Tetragonal La2Zn5Sn3 from first principles

This crystal was built from La2Zn5Ga3 (P-4m2) by replacing Ga by Sn.

Method
The DFT code relaxed the cell in r2SCAN, with the DFT code's soft PAW datasets, plane waves to 500 eV, Gaussian smearing of 0.1 eV. A copy was also relaxed with the hybrid HSE06, PBEsol and the machine-learned potential PET-OMat-S.

Computing times, on virtual CPUs of a shared AMD EPYC server
Method | k-points | One run
r2SCAN | 7×7×3 | 58 s on 1 CPU
PBEsol | 7×7×3 | 28 s on 1 CPU
r2SCAN+SOC | 7×7×3 | 62 s on 2 CPUs
HSE06 | 7×7×3 | 53 s on 6 CPUs
PET-OMat-S | n/a | under 1 s on 1 CPU
One run is the wall time to compute the 10-atom cell from scratch, at fixed geometry with those k-points, plus any analysis of its bands, orbitals and charges, which differs between methods.

A machine-learned potential finds that this structure, once disturbed, distorts and gains at least 46 meV per atom. HSE06 tends to make a metal's bands too wide and its moments too large, so a GGA is often nearer to measurement. The density of states is a broadened average over interpolated bands, and can be 20% or more from the value at the Fermi level itself.

Properties
Property | r2SCAN | HSE06 | PBEsol | PET-OMat-S
Formation energy (eV/atom) | −0.340 | −0.341 | −0.324 | −0.323
Volume per atom (Å³) | 22.81 | 23.10 | 22.04 | 23.44
Density of states at E_F (states/eV per atom) | 0.22 | 0.19 | 0.29 | n/a
Highest phonon at Γ (cm⁻¹) | n/a | 203 | 212 | 192

It has no band gap in r2SCAN. It has none in HSE06 either.

Stability
At 0 K, r2SCAN finds a vibration that is very soft or unstable.

Structure
{"space_group": "P-4m2 (No. 115)", "abc_angstrom": [4.586, 4.586, 10.846], "angles": [90, 90, 90], "sites": [["Zn", "1a", 0, 0, 0], ["Zn", "1b", 0.5, 0.5, 0], ["Zn", "1c", 0.5, 0.5, 0.5], ["Zn", "2g", 0.5, 0, 0.1014], ["Sn", "1d", 0, 0, 0.5], ["Sn", "2g", 0.5, 0, 0.3398], ["La", "2g", 0, 0.5, 0.2152]]}